Orthorhombic In2Ga4AlAs7 from first principles

This crystal was derived from In2Ga4AlP7 (Imm2; itself made from GaP by substitution) by replacing P by As.

How was it computed?
The geometry is from PBEsol (VASP, 520 eV cutoff) under symmetry constraints. Values from the machine-learned potential PET-OMat-S+D3(BJ) follow a separate relaxation.

Computing times, on virtual CPUs of a shared server
Method | k-points | One run
PBEsol (VASP) | 6×6×6 | 2.1 min on 6 CPUs
PET-OMat-S+D3(BJ) | n/a | under 1 s on 1 CPU
One run is the wall time to compute the 14-atom cell from scratch, at fixed geometry with those k-points, plus any analysis of its bands, orbitals and charges, which differs between methods.

Where are the atoms?
data_In2Ga4AlAs7
_symmetry_space_group_name_H-M 'Imm2'
_symmetry_Int_Tables_number 44
_cell_length_a 4.09
_cell_length_b 4.093
_cell_length_c 40.55
_cell_angle_alpha 90
_cell_angle_beta 90
_cell_angle_gamma 90
loop_
_atom_site_label
_atom_site_fract_x
_atom_site_fract_y
_atom_site_fract_z
Al1 0 0 0.8631
As1 0 0.5 0.1026
As2 0.5 0 0.1707
As3 0 0.5 0.25
As4 0.5 0 0.3293
As5 0 0.5 0.3974
As6 0.5 0 0.4659
As7 0.5 0 0.0342
Ga1 0 0 0
Ga2 0 0 0.5684
Ga3 0 0 0.1368
Ga4 0 0 0.4317
In1 0 0 0.7105
In2 0 0 0.2894

What does the calculation predict?
Band gap (eV): PBEsol gives 0.22
Formation energy (eV/atom): PBEsol gives −0.280, PET-OMat-S+D3(BJ) gives −0.258
Volume per atom (Å³): PBEsol gives 24.24, PET-OMat-S+D3(BJ) gives 24.44
Bulk modulus (GPa): PET-OMat-S+D3(BJ) gives 63

The PBEsol gap is so narrow that the bands may be crossed or inverted. The tight-binding model GFN1-xTB has no result, as it failed a test of convergence.

What is known of its stability?
At 0 K, PET-OMat-S+D3(BJ) finds no imaginary vibration in a supercell of 56 atoms.